Computed properties of Fe7Pt (Pmmm)

Fe7Pt was built from Fe7Ni (Pmmm; itself made from Fe by substitution) by replacing Ni by Pt.

We optimised the atoms and lattice with plane-wave r2SCAN in our DFT code, keeping the symmetry. For comparison we relaxed it with the hybrid HSE06 (our DFT code) and PBEsol (our DFT code).

Computing times, on virtual CPUs of a shared AMD EPYC server
Method | k-points | One run
r2SCAN (our DFT code) | 12×9×4 | 2.5 min on 1 CPU
PBEsol (our DFT code) | 12×9×4 | 92 s on 1 CPU
OFR2 (VASP) | 12×9×4 | not given
r2SCAN (our DFT code, second run) | 12×9×4 | 75 s on 4 CPUs
HSE06 (our DFT code) | 10×7×3 | 64 s on 8 CPUs
PBEsol+DMFT (w2dynamics) | 12×8×4 | not given
One run is the wall time to compute the 8-atom cell from scratch, at fixed geometry with those k-points, plus any analysis of its bands, orbitals and charges, which differs between methods. DMFT's k-points and times are for primitive cells, which can have fewer atoms, and one run covers its bands and all the iterations of its loop.

r2SCAN tends to overstate a metal's moments. HSE06 tends to make a metal's bands too wide and its moments too large, so a GGA is often nearer to measurement. The density of states is a broadened average over interpolated bands, and can be 20% or more from the value at the Fermi level itself. Bulk Fe7Pt was computed with parallel spins. At its relaxed geometry under PBEsol, the lower of two antiparallel starts ends about 35 meV per magnetic atom higher, and no other order was tried.

Formation energy (eV/atom): r2SCAN gives −0.105, HSE06 gives −0.182, PBEsol gives 0.006
Spin moment per atom (μB): r2SCAN gives 2.49, HSE06 gives 2.67, PBEsol gives 2.26
Volume per atom (Å³): r2SCAN gives 12.36, HSE06 gives 12.88, PBEsol gives 11.80
Bulk modulus (GPa): r2SCAN gives 191, HSE06 gives 155, PBEsol gives 191
Density of states at E_F (states/eV per atom): r2SCAN gives 0.45, HSE06 gives 0.36, PBEsol gives 0.85
Shear modulus (GPa): r2SCAN gives 77, HSE06 gives 31, PBEsol gives 84

It has no band gap in r2SCAN, and the states at the Fermi level are mainly Fe d. It has none in HSE06 either. Dynamical mean-field theory (PBEsol+DMFT in w2dynamics; U = 6.6 eV and J = 0.82 eV on Fe d) describes the paramagnet at 600 K. Such results depend on U and J. The paramagnet is a bad metal, in which d electrons of Fe scatter too strongly to form quasiparticles, so it has no mass enhancement. It has unscreened d moments of up to 2.4 μB.

At 0 K, PBEsol finds no imaginary vibration at the zone centre.

The crystal is orthorhombic (Pmmm). Its primitive cell in extended XYZ format, in Å:
8
Lattice="-2.8993 0 0 0 -4.1607 0 0 0 8.1988" pbc="T T T"
Fe 0 0 6.126
Fe -1.45 -2.08 6.052
Fe -1.45 0 4.099
Fe 0 -2.08 4.099
Fe 0 0 2.073
Fe -1.45 -2.08 2.147
Fe -1.45 0 0
Pt 0 -2.08 0